Relaxed structures: Zr8Au

Films of Zr8Au with (001) faces were cut to different thicknesses. Each has the bulk's composition, and bare surfaces. The in-plane lattice was held at the bulk's, and all atoms relaxed.

The (001) surface of Zr8Au (I4/mmm), 4.2 Å film, relaxed in r2SCAN:
18
Lattice="9.6155 0 0 0 9.6155 0 0 0 15.11" pbc="T T F"
Zr 4.808 1.633 6.513
Zr 1.633 4.808 6.513
Zr 7.982 4.808 6.513
Zr 4.808 7.982 6.513
Zr 1.617 1.617 6.629
Zr 7.999 1.617 6.629
Zr 1.617 7.999 6.629
Zr 7.999 7.999 6.629
Au 4.808 4.808 6.767
Au 0 0 8.343
Zr 3.191 3.191 8.481
Zr 6.424 3.191 8.481
Zr 3.191 6.424 8.481
Zr 6.424 6.424 8.481
Zr 3.174 0 8.597
Zr 6.441 0 8.597
Zr 0 3.174 8.597
Zr 0 6.441 8.597

The (001) surface of Zr8Au (I4/mmm), 4.2 Å film, relaxed in PBEsol:
18
Lattice="9.5487 0 0 0 9.5487 0 0 0 15.11" pbc="T T F"
Zr 4.774 1.628 6.531
Zr 1.628 4.774 6.531
Zr 7.921 4.774 6.531
Zr 4.774 7.921 6.531
Zr 1.615 1.615 6.624
Zr 7.933 1.615 6.624
Zr 1.615 7.933 6.624
Zr 7.933 7.933 6.624
Au 4.774 4.774 6.805
Au 0 0 8.305
Zr 3.159 3.159 8.486
Zr 6.39 3.159 8.486
Zr 3.159 6.39 8.486
Zr 6.39 6.39 8.486
Zr 3.146 0 8.579
Zr 6.402 0 8.579
Zr 0 3.146 8.579
Zr 0 6.402 8.579

The (001) surface of Zr8Au (I4/mmm), 6.3 Å film, relaxed in r2SCAN:
27
Lattice="9.6155 0 0 0 9.6155 0 0 0 17.2199" pbc="T T F"
Zr 4.808 1.703 6.47
Zr 1.703 4.808 6.47
Zr 7.912 4.808 6.47
Zr 4.808 7.912 6.47
Zr 1.558 1.558 6.659
Zr 8.058 1.558 6.659
Zr 1.558 8.058 6.659
Zr 8.058 8.058 6.659
Au 4.808 4.808 6.825
Au 0 0 8.61
Zr 3.275 0 8.61
Zr 6.34 0 8.61
Zr 3.141 3.141 8.61
Zr 6.475 3.141 8.61
Zr 0 3.275 8.61
Zr 0 6.34 8.61
Zr 3.141 6.475 8.61
Zr 6.475 6.475 8.61
Au 4.808 4.808 10.395
Zr 1.558 1.558 10.561
Zr 8.058 1.558 10.561
Zr 1.558 8.058 10.561
Zr 8.058 8.058 10.561
Zr 4.808 1.703 10.75
Zr 1.703 4.808 10.75
Zr 7.912 4.808 10.75
Zr 4.808 7.912 10.75

The (001) surface of Zr8Au (I4/mmm), 6.3 Å film, relaxed in PBEsol:
27
Lattice="9.5487 0 0 0 9.5487 0 0 0 17.2199" pbc="T T F"
Zr 4.774 1.694 6.512
Zr 1.694 4.774 6.512
Zr 7.855 4.774 6.512
Zr 4.774 7.855 6.512
Zr 1.553 1.553 6.693
Zr 7.995 1.553 6.693
Zr 1.553 7.995 6.693
Zr 7.995 7.995 6.693
Au 4.774 4.774 6.831
Au 0 0 8.61
Zr 3.246 0 8.61
Zr 6.302 0 8.61
Zr 3.123 3.123 8.61
Zr 6.426 3.123 8.61
Zr 0 3.246 8.61
Zr 0 6.302 8.61
Zr 3.123 6.426 8.61
Zr 6.426 6.426 8.61
Au 4.774 4.774 10.389
Zr 1.553 1.553 10.527
Zr 7.995 1.553 10.527
Zr 1.553 7.995 10.527
Zr 7.995 7.995 10.527
Zr 4.774 1.694 10.708
Zr 1.694 4.774 10.708
Zr 7.855 4.774 10.708
Zr 4.774 7.855 10.708

The (001) surface of Zr8Au (I4/mmm), 8.4 Å film, relaxed in r2SCAN:
36
Lattice="9.6155 0 0 0 9.6155 0 0 0 19.3299" pbc="T T F"
Zr 4.808 1.674 6.421
Zr 1.674 4.808 6.421
Zr 7.941 4.808 6.421
Zr 4.808 7.941 6.421
Zr 1.535 1.535 6.623
Zr 8.081 1.535 6.623
Zr 1.535 8.081 6.623
Zr 8.081 8.081 6.623
Au 4.808 4.808 6.743
Zr 3.233 0 8.545
Zr 6.382 0 8.545
Zr 0 3.233 8.545
Zr 3.162 3.162 8.529
Zr 6.454 3.162 8.529
Zr 0 6.382 8.545
Zr 3.162 6.454 8.529
Zr 6.454 6.454 8.529
Au 0 0 8.765
Au 4.808 4.808 10.565
Zr 1.646 1.646 10.801
Zr 4.808 1.575 10.785
Zr 7.97 1.646 10.801
Zr 1.575 4.808 10.785
Zr 8.041 4.808 10.785
Zr 1.646 7.97 10.801
Zr 4.808 8.041 10.785
Zr 7.97 7.97 10.801
Au 0 0 12.587
Zr 3.273 3.273 12.707
Zr 6.342 3.273 12.707
Zr 3.273 6.342 12.707
Zr 6.342 6.342 12.707
Zr 3.133 0 12.909
Zr 6.482 0 12.909
Zr 0 3.133 12.909
Zr 0 6.482 12.909

The (001) surface of Zr8Au (I4/mmm), 8.4 Å film, relaxed in PBEsol:
36
Lattice="9.5487 0 0 0 9.5487 0 0 0 19.3299" pbc="T T F"
Zr 4.774 1.656 6.489
Zr 1.656 4.774 6.489
Zr 7.892 4.774 6.489
Zr 4.774 7.892 6.489
Zr 1.53 1.53 6.683
Zr 8.018 1.53 6.683
Zr 1.53 8.018 6.683
Zr 8.018 8.018 6.683
Au 4.774 4.774 6.788
Zr 3.14 3.14 8.549
Zr 6.408 3.14 8.549
Zr 3.14 6.408 8.549
Zr 6.408 6.408 8.549
Zr 3.194 0 8.589
Zr 6.354 0 8.589
Zr 0 3.194 8.589
Zr 0 6.354 8.589
Au 0 0 8.779
Au 4.774 4.774 10.551
Zr 4.774 1.58 10.741
Zr 1.58 4.774 10.741
Zr 7.969 4.774 10.741
Zr 4.774 7.969 10.741
Zr 1.634 1.634 10.781
Zr 7.915 1.634 10.781
Zr 1.634 7.915 10.781
Zr 7.915 7.915 10.781
Au 0 0 12.542
Zr 3.244 3.244 12.647
Zr 6.305 3.244 12.647
Zr 3.244 6.305 12.647
Zr 6.305 6.305 12.647
Zr 3.118 0 12.841
Zr 6.431 0 12.841
Zr 0 3.118 12.841
Zr 0 6.431 12.841
